Relaxed structures: LiAuSn2

A uniaxial stress strained LiAuSn2 along [0001]. Positive strain is tensile. The atoms and the rest of the lattice relaxed, so that the only stress is the imposed one.

LiAuSn2 (P-3m1), relaxed in r2SCAN (VASP):
{"group": "P-3m1", "cell": {"a": 4.383, "c": 5.442}, "sites": [["Au", "1b", 0, 0, 0.5], ["Li", "1a", 0, 0, 0], ["Sn", "2d", "1/3", "2/3", 0.7167]]}

LiAuSn2 (P-3m1), relaxed in PBEsol (GPAW):
{"group": "P-3m1", "cell": {"a": 4.348, "c": 5.363}, "sites": [["Au", "1b", 0, 0, 0.5], ["Li", "1a", 0, 0, 0], ["Sn", "2d", "1/3", "2/3", 0.7232]]}

LiAuSn2 (P-3m1), relaxed in TPSS (VASP):
{"group": "P-3m1", "cell": {"a": 4.395, "c": 5.415}, "sites": [["Au", "1b", 0, 0, 0.5], ["Li", "1a", 0, 0, 0], ["Sn", "2d", "1/3", "2/3", 0.7205]]}

LiAuSn2 (P-3m1), -0.5% uniaxial strain along [0001], relaxed in r2SCAN (VASP):
{"group": "P-3m1", "cell": {"a": 4.386, "c": 5.416}, "sites": [["Au", "1b", 0, 0, 0.5], ["Li", "1a", 0, 0, 0], ["Sn", "2d", "1/3", "2/3", 0.7174]]}

LiAuSn2 (P-3m1), -0.5% uniaxial strain along [0001], relaxed in PBEsol (GPAW):
{"group": "P-3m1", "cell": {"a": 4.352, "c": 5.336}, "sites": [["Au", "1b", 0, 0, 0.5], ["Li", "1a", 0, 0, 0], ["Sn", "2d", "1/3", "2/3", 0.7239]]}

LiAuSn2 (P-3m1), -0.5% uniaxial strain along [0001], relaxed in TPSS (VASP):
{"group": "P-3m1", "cell": {"a": 4.398, "c": 5.388}, "sites": [["Au", "1b", 0, 0, 0.5], ["Li", "1a", 0, 0, 0], ["Sn", "2d", "1/3", "2/3", 0.7212]]}

LiAuSn2 (P-3m1), -1% uniaxial strain along [0001], relaxed in r2SCAN (VASP):
{"group": "P-3m1", "cell": {"a": 4.389, "c": 5.389}, "sites": [["Au", "1b", 0, 0, 0.5], ["Li", "1a", 0, 0, 0], ["Sn", "2d", "1/3", "2/3", 0.7182]]}

LiAuSn2 (P-3m1), -1% uniaxial strain along [0001], relaxed in PBEsol (GPAW):
{"group": "P-3m1", "cell": {"a": 4.355, "c": 5.31}, "sites": [["Au", "1b", 0, 0, 0.5], ["Li", "1a", 0, 0, 0], ["Sn", "2d", "1/3", "2/3", 0.7247]]}

LiAuSn2 (P-3m1), -1% uniaxial strain along [0001], relaxed in TPSS (VASP):
{"group": "P-3m1", "cell": {"a": 4.401, "c": 5.361}, "sites": [["Au", "1b", 0, 0, 0.5], ["Li", "1a", 0, 0, 0], ["Sn", "2d", "1/3", "2/3", 0.722]]}

LiAuSn2 (P-3m1), -1.5% uniaxial strain along [0001], relaxed in r2SCAN (VASP):
{"group": "P-3m1", "cell": {"a": 4.392, "c": 5.361}, "sites": [["Au", "1b", 0, 0, 0.5], ["Li", "1a", 0, 0, 0], ["Sn", "2d", "1/3", "2/3", 0.7189]]}

LiAuSn2 (P-3m1), -1.5% uniaxial strain along [0001], relaxed in PBEsol (GPAW):
{"group": "P-3m1", "cell": {"a": 4.357, "c": 5.283}, "sites": [["Au", "1b", 0, 0, 0.5], ["Li", "1a", 0, 0, 0], ["Sn", "2d", "1/3", "2/3", 0.7254]]}

LiAuSn2 (P-3m1), -1.5% uniaxial strain along [0001], relaxed in TPSS (VASP):
{"group": "P-3m1", "cell": {"a": 4.404, "c": 5.334}, "sites": [["Au", "1b", 0, 0, 0.5], ["Li", "1a", 0, 0, 0], ["Sn", "2d", "1/3", "2/3", 0.7227]]}

LiAuSn2 (P-3m1), -1.5% uniaxial strain along [0001], other dimensions held, relaxed in r2SCAN (VASP):
{"group": "P-3m1", "cell": {"a": 4.383, "c": 5.361}, "sites": [["Au", "1b", 0, 0, 0.5], ["Li", "1a", 0, 0, 0], ["Sn", "2d", "1/3", "2/3", 0.7198]]}

LiAuSn2 (P-3m1), -1.5% uniaxial strain along [0001], other dimensions held, relaxed in PBEsol (GPAW):
{"group": "P-3m1", "cell": {"a": 4.348, "c": 5.283}, "sites": [["Au", "1b", 0, 0, 0.5], ["Li", "1a", 0, 0, 0], ["Sn", "2d", "1/3", "2/3", 0.7263]]}

LiAuSn2 (P-3m1), -1.5% uniaxial strain along [0001], other dimensions held, relaxed in TPSS (VASP):
{"group": "P-3m1", "cell": {"a": 4.395, "c": 5.334}, "sites": [["Au", "1b", 0, 0, 0.5], ["Li", "1a", 0, 0, 0], ["Sn", "2d", "1/3", "2/3", 0.7235]]}
